Relaxed structures from a DFT study of P on O's site in Ga2O3 (C2/m)

They can include metastable forms and reference structures, such as a clean host or a free molecule. Learned potentials proposed many of the starting structures, and made any amorphous part.

A periodic cell (Ga32O47P, charge -1), relaxed in r2SCAN:
80
Lattice="7.5168 1.5199 -5.6385 -6.1282 7.5993 -0.0024 4.7396 7.5993 5.6432" pbc="T T T"
O 3.415 6.082 -5.291
Ga 5.275 3.043 -4.588
Ga 5.336 6.046 -4.635
O 7.184 3.062 -4.356
O 1.058 7.576 -4.347
Ga 2.053 9.12 -4.181
Ga 8.247 4.524 -3.966
Ga 2.12 6.117 -3.942
O 5.097 7.546 -3.516
O 4.966 1.516 -3.442
O 4.936 4.558 -3.44
P 3.137 9.123 -2.273
O 2.568 3.023 -2.219
O 2.589 5.997 -2.175
O 8.68 7.627 -2.21
O 2.556 12.253 -2.198
Ga 5.407 4.6 -1.668
Ga -0.688 6.065 -1.68
Ga 5.307 7.654 -1.677
Ga -0.655 9.123 -1.683
Ga 5.315 10.59 -1.677
Ga 5.404 13.655 -1.65
O 0.296 4.539 -1.374
O 6.376 6.132 -1.376
O 0.306 7.58 -1.398
O 6.402 9.12 -1.357
O 0.285 10.677 -1.394
O 6.372 12.121 -1.37
Ga 2.238 1.493 -1.107
Ga 2.2 4.514 -1.029
Ga 8.291 6.131 -1.049
Ga 2.202 7.527 -0.962
Ga 8.294 9.128 -1.047
Ga 2.188 10.722 -0.982
O -2.028 6.056 -0.402
O -2.01 9.11 -0.412
O 4.064 13.706 -0.355
O 4.09 4.541 -0.343
O 10.191 9.125 -0.349
O 4.155 7.524 -0.186
O 4.155 10.728 -0.197
O -4.061 7.585 0.206
O 2.052 2.999 0.344
O 8.142 7.618 0.348
O 2.024 6.043 0.376
O 8.137 10.64 0.37
O 2.028 12.201 0.357
O 2.025 9.126 0.451
Ga -2.189 7.589 0.996
Ga -2.165 10.65 1.002
Ga 3.894 15.197 1.035
Ga 3.922 6.069 1.103
Ga 3.891 9.13 1.102
Ga 3.939 12.183 1.075
O -0.27 4.511 1.334
O -0.28 7.584 1.324
O -0.266 10.657 1.339
O 5.832 6.058 1.416
O 5.803 9.135 1.416
O 5.841 12.207 1.424
Ga 6.789 7.606 1.627
Ga 0.665 6.052 1.669
Ga 0.663 9.113 1.7
Ga 6.792 10.661 1.662
Ga 0.719 12.156 1.672
O -2.404 9.154 2.122
O 3.559 4.544 2.21
O 3.539 13.687 2.206
O 3.524 7.594 2.257
O 3.536 10.664 2.257
O 1.161 12.13 3.444
O 1.198 15.179 3.369
O 1.142 9.126 3.463
Ga 4.024 7.584 4.002
Ga 4.029 10.617 4.012
O -1.097 13.661 4.246
O 5.045 9.1 4.257
Ga 0.829 13.669 4.544
Ga 0.758 10.633 4.611
O 2.671 10.629 5.286

A periodic cell (Ga32O47P, charge +1), relaxed in r2SCAN:
80
Lattice="7.5168 1.5199 -5.6385 -6.1282 7.5993 -0.0024 4.7396 7.5993 5.6432" pbc="T T T"
O 3.452 6.127 -5.24
Ga 5.343 5.94 -4.745
Ga 5.256 3.018 -4.592
O 7.156 3.087 -4.369
O 1.014 7.525 -4.402
Ga 1.941 9.107 -4.341
Ga 8.212 4.554 -3.976
Ga 2.083 6.083 -3.951
O 4.958 1.505 -3.439
O 4.944 4.576 -3.45
O 4.506 8.134 -3.042
P 3.067 8.905 -2.496
O 2.576 3.008 -2.229
O 2.551 5.945 -2.188
O 8.691 7.616 -2.209
O 2.574 12.203 -2.214
Ga 5.441 4.54 -1.675
Ga -0.67 9.113 -1.678
Ga 5.439 10.687 -1.652
Ga -0.729 6.052 -1.63
Ga 5.481 7.64 -1.46
O 0.384 10.619 -1.465
O 6.421 6.092 -1.435
O 0.273 7.567 -1.357
O 6.433 12.204 -1.357
O 0.261 4.53 -1.325
O 6.452 9.172 -1.326
Ga 2.24 1.5 -1.122
Ga 8.343 6.102 -1.058
Ga 8.353 9.135 -1.057
Ga 2.194 4.481 -1.041
Ga 2.173 7.454 -0.995
Ga 2.281 10.723 -0.979
O 4.115 4.541 -0.358
O -2.005 9.149 -0.377
O 10.208 9.122 -0.355
O 4.069 13.675 -0.355
O 4.157 10.691 -0.277
O -2.019 6.069 -0.217
O 4.136 7.551 -0.215
O -4.069 7.622 0.193
O 8.146 7.599 0.338
O 2.029 9.127 0.336
O 2.031 3.031 0.352
O 2.025 6.04 0.366
O 8.153 10.654 0.352
O 2.045 12.18 0.351
Ga -2.213 7.71 1.01
Ga -2.182 10.694 1.029
Ga 3.938 6.072 1.09
Ga 3.902 9.116 1.083
Ga 3.943 12.171 1.078
Ga 3.864 15.167 1.051
O -0.265 10.661 1.338
O -0.354 4.574 1.433
O 5.85 6.069 1.382
O -0.336 7.589 1.414
O 5.816 9.106 1.406
O 5.833 12.164 1.399
Ga 0.692 9.123 1.647
Ga 6.809 10.635 1.648
Ga 0.692 6.081 1.669
Ga 6.831 7.595 1.663
Ga 0.73 12.163 1.677
O 3.566 4.576 2.221
O 3.489 7.596 2.22
O -2.487 9.214 2.19
O 3.529 10.638 2.214
O 3.535 13.661 2.241
O 1.162 9.126 3.419
O 1.273 15.171 3.391
O 1.204 12.167 3.456
Ga 4.003 7.599 3.958
Ga 4.05 10.603 3.96
Ga -2.101 12.191 3.998
O 5.051 9.088 4.236
O -1.08 13.706 4.236
Ga 0.801 10.632 4.567
Ga 0.827 13.688 4.568
O 2.682 10.605 5.239

A periodic cell (Ga32O47P, charge +3), relaxed in r2SCAN:
80
Lattice="7.5168 1.5199 -5.6385 -6.1282 7.5993 -0.0024 4.7396 7.5993 5.6432" pbc="T T T"
O 3.453 6.126 -5.276
Ga 5.329 5.937 -4.758
Ga 5.261 3.015 -4.602
Ga 1.996 9.139 -4.37
O 7.161 3.082 -4.314
O 1.054 7.588 -4.303
Ga 8.207 4.557 -3.955
Ga 2.107 6.108 -3.969
O 4.9 4.576 -3.467
O 4.92 1.518 -3.435
O 4.593 7.923 -3.183
O 4.629 10.344 -3.195
P 3.551 9.15 -2.733
O 2.6 3.045 -2.208
O 2.534 6.14 -2.168
O 8.728 7.583 -2.197
O 2.563 12.113 -2.175
Ga 5.434 4.557 -1.719
Ga -0.64 6.07 -1.668
Ga -0.674 9.133 -1.7
Ga 5.469 7.581 -1.473
Ga 5.488 10.645 -1.459
O 6.44 6.067 -1.42
O 0.327 7.626 -1.358
O 0.339 10.639 -1.413
O 6.428 12.173 -1.412
O 0.305 4.534 -1.334
O 6.456 9.106 -1.344
Ga 2.217 1.504 -1.155
Ga 2.2 4.548 -1.07
Ga 8.354 6.087 -1.033
Ga 8.374 9.108 -1.05
Ga 2.164 7.487 -0.842
Ga 2.168 10.763 -0.849
O 4.095 4.599 -0.402
O -1.976 6.03 -0.317
O 4.07 7.578 -0.262
O 10.223 9.113 -0.339
O -1.991 9.163 -0.324
O 4.084 10.672 -0.254
O 4.082 13.647 -0.337
O -4.02 7.593 0.124
O 8.164 7.587 0.328
O 2.002 9.125 0.296
O 8.149 10.643 0.33
O 2.049 3.008 0.381
O 2.004 6.03 0.412
O 2.005 12.192 0.419
Ga -2.128 7.593 0.808
Ga -2.2 10.762 0.897
Ga 3.913 6.086 1.119
Ga 3.934 9.135 1.11
Ga 3.949 12.185 1.117
Ga 3.89 15.187 1.053
O -0.369 4.558 1.443
O 5.811 6.088 1.371
O -0.351 7.586 1.426
O 5.836 9.125 1.384
O -0.358 10.609 1.389
O 5.862 12.176 1.401
Ga 6.842 7.598 1.631
Ga 0.664 6.055 1.711
Ga 0.682 9.11 1.665
Ga 6.845 10.646 1.664
Ga 0.639 12.155 1.691
O 3.555 4.524 2.199
O 3.484 7.616 2.214
O 3.536 10.645 2.229
O 3.572 13.688 2.236
O 1.172 9.102 3.417
O 1.182 12.137 3.434
O 1.277 15.183 3.358
Ga 4.002 7.593 3.961
Ga 4.063 10.609 3.975
Ga -2.122 12.164 3.985
O -1.105 13.681 4.234
O 5.048 9.085 4.256
Ga 0.815 13.671 4.495
Ga 0.811 10.617 4.565
O 2.692 10.594 5.237

A periodic cell (Ga32O47P, atomic moments summing to 0.6 μB), relaxed in r2SCAN:
80
Lattice="7.5168 1.5199 -5.6385 -6.1282 7.5993 -0.0024 4.7396 7.5993 5.6432" pbc="T T T"
O 3.422 6.105 -5.288
Ga 5.259 3.053 -4.588
Ga 5.314 6.067 -4.614
O 7.158 3.09 -4.38
O 1.043 7.558 -4.361
Ga 1.986 9.127 -4.322
Ga 8.22 4.543 -3.966
Ga 2.116 6.106 -3.948
O 5.025 7.593 -3.46
O 4.97 1.522 -3.43
O 4.922 4.569 -3.434
P 2.95 9.127 -2.36
O 2.586 3.017 -2.214
O 2.585 5.999 -2.176
O 8.687 7.629 -2.202
O 2.56 12.261 -2.203
Ga 5.399 4.574 -1.664
Ga -0.672 6.069 -1.664
Ga -0.666 9.122 -1.662
Ga 5.391 7.603 -1.646
Ga 5.425 10.646 -1.627
Ga 5.408 13.686 -1.633
O 0.303 4.536 -1.367
O 6.403 6.088 -1.367
O 0.338 7.594 -1.401
O 6.41 9.116 -1.355
O 0.299 10.664 -1.388
O 6.417 12.171 -1.363
Ga 2.236 1.493 -1.109
Ga 2.206 4.502 -1.027
Ga 8.311 6.129 -1.04
Ga 8.319 9.132 -1.044
Ga 2.202 10.771 -0.98
Ga 2.229 7.48 -0.94
O -2.014 6.071 -0.375
O -2.007 9.112 -0.363
O 4.09 4.529 -0.333
O 10.202 9.126 -0.347
O 4.066 13.693 -0.344
O 4.151 7.53 -0.241
O 4.157 10.706 -0.249
O -4.054 7.589 0.189
O 8.146 7.615 0.348
O 2.042 2.994 0.358
O 2.029 6.026 0.387
O 2.04 9.114 0.387
O 8.138 10.642 0.359
O 2.028 12.192 0.376
Ga -2.183 7.588 0.997
Ga -2.203 10.628 1.042
Ga 3.93 6.051 1.092
Ga 3.909 9.128 1.08
Ga 3.939 12.177 1.081
Ga 3.88 15.191 1.052
O -0.28 7.591 1.338
O -0.299 4.537 1.358
O 5.829 6.061 1.406
O 5.812 9.127 1.398
O -0.296 10.623 1.369
O 5.843 12.19 1.417
Ga 6.801 7.598 1.634
Ga 0.673 6.058 1.679
Ga 0.702 9.107 1.678
Ga 6.806 10.651 1.668
Ga 0.691 12.143 1.671
O 3.567 4.537 2.225
O 3.516 7.593 2.221
O -2.533 9.093 2.207
O 3.54 10.649 2.238
O 3.549 13.68 2.222
O 1.176 12.142 3.433
O 1.223 15.187 3.368
O 1.152 9.126 3.451
Ga 4.008 7.599 3.971
Ga 4.028 10.623 4.003
O 5.043 9.102 4.242
O -1.094 13.69 4.239
Ga 0.839 13.675 4.53
Ga 0.798 10.648 4.603
O 2.673 10.647 5.285

A periodic cell (Ga32O47P, charge +2, atomic moments summing to 0.6 μB), relaxed in r2SCAN:
80
Lattice="7.5168 1.5199 -5.6385 -6.1282 7.5993 -0.0024 4.7396 7.5993 5.6432" pbc="T T T"
O 3.457 6.134 -5.243
Ga 5.348 5.937 -4.753
Ga 5.254 3.024 -4.593
O 1.027 7.552 -4.359
Ga 1.948 9.13 -4.424
O 7.155 3.089 -4.338
Ga 8.218 4.552 -3.96
Ga 2.083 6.082 -3.964
O 4.928 4.582 -3.452
O 4.94 1.515 -3.442
O 4.529 8.054 -3.075
P 3.168 8.84 -2.605
O 2.579 3.039 -2.231
O 2.539 6.034 -2.18
O 8.704 7.604 -2.2
O 2.56 12.139 -2.183
Ga 5.421 4.548 -1.679
Ga -0.677 9.121 -1.693
Ga 5.444 10.681 -1.652
Ga -0.688 6.071 -1.635
O 6.432 6.077 -1.423
O 0.312 7.602 -1.368
Ga 5.502 7.62 -1.436
O 0.363 10.629 -1.448
O 6.431 12.192 -1.362
O 0.278 4.538 -1.33
O 6.451 9.161 -1.346
Ga 2.24 1.518 -1.14
Ga 8.351 6.099 -1.051
Ga 8.36 9.13 -1.052
Ga 2.196 4.51 -1.04
Ga 2.174 7.481 -0.906
Ga 2.181 10.768 -0.865
O 4.101 4.555 -0.357
O -2.002 9.162 -0.382
O 10.219 9.119 -0.349
O 4.093 10.645 -0.335
O 4.072 13.662 -0.343
O -1.997 6.07 -0.237
O 4.113 7.554 -0.23
O -4.042 7.621 0.162
O 8.151 7.598 0.334
O 2.014 9.128 0.316
O 8.155 10.652 0.343
O 2.028 3.033 0.357
O 2.02 6.039 0.387
O 2.027 12.202 0.401
Ga -2.182 7.703 0.946
Ga -2.206 10.678 1.03
Ga 3.931 6.059 1.106
Ga 3.922 9.116 1.083
Ga 3.943 12.181 1.089
Ga 3.867 15.177 1.058
O -0.288 10.647 1.35
O -0.354 4.563 1.447
O 5.834 6.082 1.386
O -0.33 7.584 1.408
O 5.825 9.11 1.386
O 5.834 12.163 1.386
Ga 6.817 10.637 1.645
Ga 0.684 6.068 1.689
Ga 6.84 7.598 1.657
Ga 0.683 9.119 1.66
Ga 0.683 12.167 1.704
O 3.561 4.557 2.23
O 3.483 7.601 2.208
O -2.55 9.154 2.194
O 3.547 10.639 2.201
O 3.553 13.675 2.246
O 1.172 9.12 3.42
O 1.28 15.182 3.38
O 1.201 12.16 3.461
Ga 3.999 7.6 3.947
Ga 4.058 10.61 3.958
Ga -2.098 12.188 4.007
O 5.051 9.088 4.243
O -1.083 13.708 4.251
Ga 0.84 13.689 4.548
Ga 0.803 10.627 4.572
O 2.689 10.603 5.235

A periodic cell (Ga32O47P, charge +5), relaxed in r2SCAN:
80
Lattice="7.5168 1.5199 -5.6385 -6.1282 7.5993 -0.0024 4.7396 7.5993 5.6432" pbc="T T T"
O 3.422 6.18 -5.271
Ga 1.395 9.143 -5.154
Ga 5.325 6.019 -4.68
Ga 5.195 3.11 -4.487
O 7.087 3.05 -4.18
O 0.979 7.655 -4.144
Ga 8.158 4.518 -3.957
Ga 2.041 6.159 -3.978
O 4.811 1.528 -3.421
O 4.848 4.668 -3.408
O 4.799 7.936 -3.352
P 3.691 9.152 -3.341
O 2.567 3.057 -2.216
O 2.491 6.13 -2.188
O 2.586 12.148 -2.194
O 8.854 7.61 -2.107
Ga 5.443 4.59 -1.679
Ga -0.642 5.995 -1.673
Ga -0.644 9.144 -1.742
Ga 5.399 13.709 -1.593
Ga 5.507 7.61 -1.548
Ga 5.504 10.671 -1.539
O 6.464 6.094 -1.385
O 0.319 10.659 -1.414
O 6.449 12.194 -1.407
O 0.286 4.463 -1.331
O 0.236 7.586 -1.278
O 6.476 9.138 -1.35
Ga 2.231 1.6 -1.099
Ga 2.192 4.551 -1.077
Ga 8.373 6.09 -0.997
Ga 8.356 9.12 -0.971
Ga 2.113 7.457 -0.877
Ga 2.148 10.793 -0.92
O 4.109 4.556 -0.364
O 4.057 7.613 -0.417
O 4.071 10.615 -0.38
O -2.01 6.071 -0.323
O -2 9.13 -0.347
O 10.338 9.122 -0.289
O 4.086 13.641 -0.278
O 2.025 9.135 0.178
O 2.047 2.964 0.39
O 2.04 5.977 0.374
O 8.152 7.607 0.396
O 8.148 10.651 0.35
O 2.009 12.167 0.415
O -4.193 7.629 0.734
Ga -1.695 7.608 0.706
Ga 3.956 6.035 1.003
Ga 3.975 9.131 0.954
Ga -2.193 10.712 0.988
Ga 3.919 12.149 1.125
Ga 3.83 15.134 1.152
O 5.816 6.104 1.445
O 5.834 9.107 1.439
O -0.314 10.549 1.408
O 5.827 12.194 1.383
O -0.336 4.589 1.471
O -0.087 7.577 1.507
Ga 6.851 7.605 1.745
Ga 0.875 9.147 1.702
Ga 6.8 10.664 1.655
Ga 0.621 12.136 1.672
Ga 0.828 5.989 1.788
O 3.42 7.6 2.02
O 3.608 4.549 2.239
O 3.567 10.565 2.207
O -2.698 8.837 2.283
O 3.471 13.633 2.276
O 1.166 12.117 3.425
O 1.317 9.09 3.475
O 1.147 15.186 3.575
Ga 3.804 7.574 3.74
Ga 4.021 10.544 3.997
O 4.981 8.946 4.425
O -1.166 13.808 4.422
Ga 0.819 13.578 4.529
Ga 0.83 10.608 4.586
O 2.684 10.65 5.302

A periodic cell (Ga32O47P, charge +4, atomic moments summing to 0.6 μB), relaxed in r2SCAN:
80
Lattice="7.5168 1.5199 -5.6385 -6.1282 7.5993 -0.0024 4.7396 7.5993 5.6432" pbc="T T T"
O 3.454 6.14 -5.269
Ga 1.649 9.149 -5.046
Ga 5.344 5.95 -4.732
Ga 5.234 3.046 -4.531
O 7.147 3.055 -4.213
O 1.052 7.635 -4.204
Ga 2.106 6.135 -3.96
Ga 8.211 4.531 -3.937
O 4.874 1.52 -3.415
O 4.876 4.608 -3.438
O 4.629 7.936 -3.235
O 4.663 10.372 -3.242
P 3.574 9.167 -2.938
O 2.559 3.025 -2.202
O 2.523 6.111 -2.165
O 8.787 7.616 -2.16
O 2.578 12.138 -2.163
Ga 5.439 4.586 -1.7
Ga -0.632 6.028 -1.657
Ga -0.643 9.133 -1.707
Ga 5.413 13.707 -1.617
Ga 5.49 7.602 -1.503
Ga 5.487 10.67 -1.483
O 6.456 6.091 -1.403
O 6.458 9.133 -1.356
O 0.322 10.66 -1.404
O 6.44 12.187 -1.404
O 0.294 4.487 -1.319
O 0.299 7.599 -1.338
Ga 2.261 1.502 -1.126
Ga 2.189 4.526 -1.062
Ga 8.378 6.106 -1.016
Ga 8.357 9.124 -1.003
Ga 2.129 7.452 -0.856
Ga 2.135 10.801 -0.856
O 4.101 4.586 -0.385
O -1.966 6.034 -0.302
O 4.051 7.602 -0.347
O 10.32 9.119 -0.286
O -1.969 9.153 -0.324
O 4.065 10.652 -0.304
O 4.095 13.653 -0.304
O -4.029 7.597 0.207
O 2 9.131 0.235
O 8.175 7.609 0.349
O 8.151 10.637 0.342
O 2.061 2.989 0.396
O 2.008 5.996 0.401
O 2.008 12.199 0.439
Ga -2.01 7.598 0.783
Ga -2.188 10.753 0.937
Ga 3.93 6.057 1.041
Ga 3.939 9.143 1.028
Ga 3.946 12.173 1.131
Ga 3.881 15.164 1.121
O 5.807 6.101 1.395
O 5.826 9.113 1.398
O -0.34 10.589 1.411
O 5.857 12.191 1.395
O -0.351 4.555 1.473
O -0.277 7.579 1.455
Ga 0.715 6.032 1.743
Ga 6.852 7.602 1.661
Ga 0.744 9.112 1.678
Ga 6.819 10.65 1.664
Ga 0.634 12.156 1.698
O 3.428 7.61 2.089
O 3.595 4.55 2.225
O 3.574 10.603 2.233
O 3.544 13.66 2.263
O 1.235 9.094 3.44
O 1.159 12.144 3.446
O 1.26 15.173 3.403
Ga 3.863 7.577 3.809
Ga 4.062 10.556 3.999
O 5.007 8.972 4.384
O -1.142 13.77 4.358
Ga 0.845 13.66 4.533
Ga 0.823 10.619 4.575
O 2.695 10.598 5.267

A periodic cell (Ga32O47P, charge -1), relaxed in r2SCAN:
80
Lattice="7.5168 1.5199 -5.6385 -6.1282 7.5993 -0.0024 4.7396 7.5993 5.6432" pbc="T T T"
O 3.431 5.982 -5.278
Ga 5.248 3.062 -4.594
Ga 5.331 6.071 -4.61
O 7.089 3.115 -4.166
O 0.947 7.5 -4.164
Ga 2.115 6.086 -3.987
Ga 1.76 9.104 -3.761
O 4.987 1.518 -3.442
O 4.879 4.578 -3.43
O 5.091 7.526 -3.379
O 2.601 3.072 -2.24
O 2.57 6.106 -2.201
O 8.708 7.587 -2.224
O 2.613 12.133 -2.224
O 2.502 9.118 -2.09
Ga 5.43 4.561 -1.687
Ga -0.682 6.072 -1.706
Ga -0.687 9.136 -1.662
Ga 5.453 7.57 -1.609
Ga 5.449 10.64 -1.619
O 0.328 4.556 -1.43
O 6.458 6.05 -1.354
O 0.293 7.6 -1.381
O 6.439 9.107 -1.359
O 0.319 10.66 -1.39
O 6.421 12.172 -1.333
Ga 2.231 1.566 -1.14
Ga 2.223 4.579 -1.052
Ga 8.352 6.056 -1.089
Ga 8.351 9.106 -1.07
Ga 2.197 7.59 -0.992
Ga 2.209 10.66 -1.005
O 4.111 4.603 -0.371
O -1.945 5.962 -0.381
O 10.225 9.113 -0.354
O -1.955 9.238 -0.371
O 4.079 13.662 -0.371
O 4.101 7.606 -0.331
O 4.101 10.638 -0.336
O 2.057 3.141 0.337
O 2.038 6.099 0.347
O 8.159 7.6 0.306
O 2.042 12.163 0.328
P -4.183 7.6 0.427
O 2.035 9.127 0.399
O 8.146 10.609 0.352
Ga -2.181 10.65 1.011
Ga 3.928 12.163 1.039
Ga 3.852 15.168 1.039
Ga 3.927 6.086 1.056
Ga -2.106 7.593 1.148
Ga 3.903 9.126 1.079
O -0.268 4.52 1.371
O 5.837 6.09 1.353
O -0.24 7.598 1.377
O 5.814 9.136 1.351
O -0.266 10.676 1.368
O 5.822 12.169 1.389
Ga 0.746 3.005 1.635
Ga 0.705 6.045 1.648
Ga 6.822 7.619 1.607
Ga 0.725 12.186 1.642
Ga 0.696 9.148 1.68
Ga 6.81 10.65 1.653
O 3.549 4.555 2.173
O 3.55 7.599 2.207
O -2.42 9.192 2.249
O 3.522 10.667 2.191
O 3.477 13.644 2.193
O 1.291 15.215 3.306
O 1.161 9.126 3.45
O 1.185 12.128 3.413
Ga -2.12 12.138 3.942
Ga 4.059 7.605 3.987
Ga 4.003 10.673 3.964
O 5.004 9.167 4.138
O -1.126 13.642 4.146
Ga 0.853 13.645 4.5
Ga 0.801 10.639 4.613
O 2.694 10.617 5.283

A periodic cell (Ga32O47P, charge +1), relaxed in r2SCAN:
80
Lattice="7.5168 1.5199 -5.6385 -6.1282 7.5993 -0.0024 4.7396 7.5993 5.6432" pbc="T T T"
O 3.516 5.962 -5.313
Ga 5.283 3.103 -4.698
Ga 5.378 6.053 -4.626
O 1.777 7.979 -4.39
O 7.134 3.086 -4.271
Ga 8.252 4.504 -3.974
Ga 2.286 6.148 -3.973
O 5.246 1.44 -3.458
O 4.9 4.534 -3.459
O 5.063 7.455 -3.35
Ga 1.091 9.253 -3.118
O 2.64 3.027 -2.209
O 2.552 6.143 -2.175
O 8.662 7.578 -2.215
O 2.549 12.097 -2.187
O 2.581 9.172 -2.059
Ga 5.407 4.487 -1.705
Ga -0.597 6.101 -1.689
Ga 5.46 7.522 -1.578
Ga -1.016 9.031 -1.564
Ga 5.457 10.631 -1.593
O 0.334 7.713 -1.539
O 0.238 10.48 -1.514
O 0.355 4.561 -1.429
O 6.417 9.081 -1.373
O 6.441 12.169 -1.362
O 6.423 5.975 -1.331
Ga 2.043 1.56 -1.062
Ga 2.239 4.574 -1.05
Ga 8.313 6.039 -1.099
Ga 8.305 9.11 -1.084
Ga 2.261 7.626 -0.946
Ga 2.257 10.661 -0.909
O 4.1 4.55 -0.369
O -1.908 6.02 -0.399
O 10.214 9.068 -0.358
O 4.102 13.707 -0.383
O 4.12 7.608 -0.298
O 4.14 10.677 -0.293
O -2.205 9.053 -0.244
O 2.016 3.09 0.334
O 2.025 6.11 0.342
O 8.094 7.594 0.322
O 2.035 9.146 0.43
O 8.172 10.575 0.36
O 2.059 12.185 0.352
P -4.432 7.403 0.543
Ga 3.762 15.172 0.899
Ga 4.005 12.198 1.036
Ga 3.915 6.085 1.067
Ga 3.922 9.148 1.117
Ga -2.245 10.632 1.064
Ga -2.245 7.535 1.261
O -0.306 7.588 1.326
O -0.305 10.656 1.288
O -0.256 4.51 1.37
O 5.82 6.103 1.381
O 5.824 9.181 1.377
O 5.919 12.267 1.383
Ga 0.683 6.059 1.645
Ga 0.684 12.174 1.619
Ga 6.78 7.642 1.659
Ga 0.647 9.125 1.676
Ga 6.841 10.695 1.676
O 3.738 13.763 2.146
O 3.506 4.549 2.177
O 3.522 7.605 2.203
O 3.553 10.726 2.178
O -2.47 9.165 2.282
O 1.149 9.119 3.438
O 1.223 12.139 3.368
O 1.345 15.296 3.35
Ga 4.005 10.706 3.937
Ga -2.087 12.139 3.925
Ga 4.036 7.569 3.965
O 4.946 9.159 4.104
O -1.1 13.642 4.113
Ga 0.935 13.654 4.465
Ga 0.816 10.653 4.572
O 2.71 10.62 5.245

A periodic cell (Ga32O47P, charge +1, atomic moments summing to 1.3 μB), relaxed in r2SCAN:
80
Lattice="7.5168 1.5199 -5.6385 -6.1282 7.5993 -0.0024 4.7396 7.5993 5.6432" pbc="T T T"
O 3.454 6.083 -5.327
Ga 5.255 3.118 -4.646
Ga 5.35 6.086 -4.624
O 7.102 3.182 -4.289
O 0.969 7.441 -4.249
Ga 2.158 6.081 -3.985
Ga 1.332 9.119 -3.567
O 4.876 4.607 -3.452
O 5.023 7.604 -3.455
O 5.284 1.521 -3.426
O 2.652 3.067 -2.26
O 2.6 6.105 -2.202
O 8.729 7.587 -2.203
O 2.596 12.132 -2.23
O 2.451 9.122 -2.111
Ga 5.423 4.573 -1.702
Ga -0.651 6.065 -1.718
Ga 5.443 7.594 -1.659
Ga 5.443 10.635 -1.655
Ga -0.702 9.124 -1.567
O 0.346 4.551 -1.411
O 6.442 6.074 -1.39
O 0.311 7.597 -1.379
O 6.447 9.114 -1.395
O 0.304 10.654 -1.407
O 6.441 12.157 -1.386
Ga 2.24 1.59 -1.165
Ga 2.249 4.581 -1.065
Ga 8.347 6.052 -1.093
Ga 8.35 9.108 -1.065
Ga 2.224 7.587 -0.987
Ga 2.222 10.66 -1
O 4.121 4.556 -0.36
O -1.982 6.083 -0.391
O 4.116 10.635 -0.352
O 4.085 13.65 -0.387
O 4.118 7.61 -0.349
O -2.042 9.114 -0.346
O 10.227 9.112 -0.35
O 2.063 3.05 0.319
O 2.071 6.073 0.345
O 8.165 7.612 0.343
O 2.048 12.16 0.322
O 2.064 9.13 0.393
O 8.164 10.619 0.353
P -4.362 7.574 0.633
Ga 3.944 6.081 1.045
Ga -2.195 10.652 1.046
Ga 3.941 12.157 1.037
Ga 3.869 15.117 0.994
Ga -2.012 7.593 1.057
Ga 3.934 9.121 1.06
O -0.281 10.625 1.342
O -0.263 4.568 1.358
O 5.842 6.076 1.37
O -0.182 7.603 1.363
O 5.836 9.127 1.372
O 5.849 12.178 1.367
Ga 0.739 3.04 1.641
Ga 6.815 7.601 1.627
Ga 6.809 10.656 1.636
Ga 0.708 12.151 1.603
Ga 0.764 6.056 1.666
Ga 0.758 9.145 1.697
O 3.571 4.56 2.199
O 3.575 7.594 2.206
O -2.496 9.113 2.193
O 3.583 10.647 2.197
O 3.471 13.641 2.2
O 1.2 12.12 3.37
O 1.253 15.228 3.38
O 1.21 9.121 3.458
Ga 4.043 7.595 3.981
Ga 4.046 10.651 3.969
Ga -2.075 12.158 3.971
O 5.059 9.127 4.218
O -1.053 13.678 4.222
Ga 0.905 13.628 4.45
Ga 0.818 10.643 4.574
O 2.698 10.675 5.253

A periodic cell (Ga32O47P, charge +3), relaxed in r2SCAN:
80
Lattice="7.5168 1.5199 -5.6385 -6.1282 7.5993 -0.0024 4.7396 7.5993 5.6432" pbc="T T T"
O 3.458 6.171 -5.31
Ga 5.339 6.004 -4.72
Ga 5.275 3.048 -4.646
O 7.167 3.063 -4.262
O 1.045 7.61 -4.276
Ga 8.196 4.561 -3.984
Ga 2.089 6.116 -4.018
P 4.287 9.115 -4.002
Ga 1.969 9.134 -3.896
O 4.91 1.527 -3.512
O 4.888 4.615 -3.488
O 4.718 10.476 -3.261
O 4.701 7.766 -3.235
O 2.605 3.16 -2.291
O 2.397 6.174 -2.2
O 8.737 7.573 -2.164
O 2.565 12.155 -2.222
O 2.217 9.102 -2.068
Ga -0.592 5.947 -1.864
Ga -0.592 9.257 -1.844
Ga 5.377 4.639 -1.726
Ga 5.441 7.636 -1.49
Ga 5.442 10.641 -1.522
O 0.332 4.481 -1.353
O 6.412 6.118 -1.414
O 6.422 12.157 -1.428
O 6.449 9.136 -1.337
O 0.262 10.764 -1.348
Ga 2.238 1.686 -1.234
O 0.012 7.596 -1.193
Ga 2.213 4.631 -1.081
Ga 8.324 6.06 -1.051
Ga 8.358 9.09 -1.036
Ga 2.166 10.679 -1.009
Ga 2.134 7.61 -0.922
O -1.991 5.885 -0.547
O -2.008 9.291 -0.536
O 4.066 4.634 -0.384
O 10.232 9.112 -0.365
O 4.083 13.658 -0.38
O 4.05 7.623 -0.294
O 4.058 10.611 -0.32
Ga -1.523 7.589 0.17
O 8.148 10.655 0.321
O 2.009 12.147 0.332
O 2.054 2.967 0.351
O 2.012 6.082 0.366
O 8.143 7.591 0.361
O 2.011 9.124 0.425
Ga -2.216 10.718 0.935
Ga 3.912 12.146 1.011
Ga 3.906 15.195 0.963
Ga 3.92 6.102 1.075
Ga 3.906 9.114 1.104
O 5.827 12.2 1.324
O -0.334 4.584 1.391
O 5.836 6.079 1.408
O 5.842 9.109 1.442
O -0.384 10.559 1.384
O -0.25 7.569 1.505
Ga 6.802 10.673 1.597
Ga 0.631 12.101 1.572
Ga 0.754 6.038 1.731
Ga 6.854 7.591 1.702
Ga 0.727 9.116 1.731
O 3.517 13.676 2.12
O 3.544 4.542 2.175
O 3.561 7.588 2.246
O 3.588 10.648 2.218
O 1.179 12.021 3.328
O 1.225 9.078 3.46
O 1.164 15.184 3.557
Ga 4.069 7.568 3.998
Ga 4.054 10.574 3.974
Ga -2.12 12.152 3.952
O 5.09 9.08 4.324
O -1.06 13.642 4.283
Ga 0.837 13.493 4.393
Ga 0.807 10.572 4.553
O 2.698 10.607 5.253
